Relaxed structures: AgCuS

Films of AgCuS with (010) faces were cut to different thicknesses. Each has the bulk's composition, and bare surfaces. Indices refer to the conventional cell of the ordered crystal (Pnma). The in-plane lattice was held at the bulk's, and all atoms relaxed.

The (010) surface of AgCuS (Pnma), 4.0 Å film, relaxed in PBEsol (VASP):
12
Lattice="6.5331 0 0 0 7.8956 0 0 0 14.9755" pbc="T T F"
Ag 1.633 -0.001 5.904
Ag 1.634 3.947 5.904
S 2.91 1.973 6.05
S 0.356 5.921 6.05
Cu 4.58 1.974 7.406
Cu 5.22 5.922 7.406
Cu 1.313 1.974 7.569
Cu 1.953 5.921 7.569
S 6.177 1.975 8.926
S 3.623 5.922 8.926
Ag 4.9 0.001 9.071
Ag 4.9 3.948 9.071

The (010) surface of AgCuS (Pnma), 5.9 Å film, relaxed in PBEsol (VASP):
18
Lattice="6.5331 0 0 0 7.8956 0 0 0 16.9509" pbc="T T F"
S 2.848 2.14 6.189
S 0.419 6.088 6.189
Ag 1.561 0.212 6.603
Ag 1.706 4.16 6.603
Cu 4.708 1.885 7.183
Cu 5.092 5.833 7.183
S 6.367 1.426 8.475
Cu 2.42 2.225 8.475
Ag 6.128 3.837 8.475
S 3.432 5.374 8.475
Cu 0.846 6.172 8.475
Ag 3.672 7.785 8.475
Cu 4.708 1.885 9.768
Cu 5.092 5.833 9.768
Ag 1.561 0.212 10.348
Ag 1.706 4.16 10.348
S 2.848 2.14 10.762
S 0.419 6.088 10.762

The (010) surface of AgCuS (Pnma), 7.9 Å film, relaxed in PBEsol (VASP):
24
Lattice="6.5331 0 0 0 7.8956 0 0 0 18.9264" pbc="T T F"
S 2.86 2.071 6.085
S 0.407 6.018 6.085
Ag 1.696 0.053 6.598
Ag 1.571 4.001 6.598
Cu 4.705 2.053 7.155
Cu 5.095 6.001 7.155
Cu 2.414 2.03 8.298
Cu 0.853 5.977 8.298
S 6.365 1.787 8.501
S 3.435 5.735 8.501
Ag 4.535 0.073 8.887
Ag 5.264 4.021 8.887
Ag 1.269 3.875 10.039
Ag 1.998 7.822 10.039
S 3.098 2.16 10.425
S 0.168 6.108 10.425
Cu 5.68 1.918 10.628
Cu 4.119 5.866 10.628
Cu 1.438 1.895 11.772
Cu 1.828 5.843 11.772
Ag 4.962 3.895 12.328
Ag 4.837 7.843 12.328
S 6.126 1.877 12.841
S 3.674 5.825 12.841
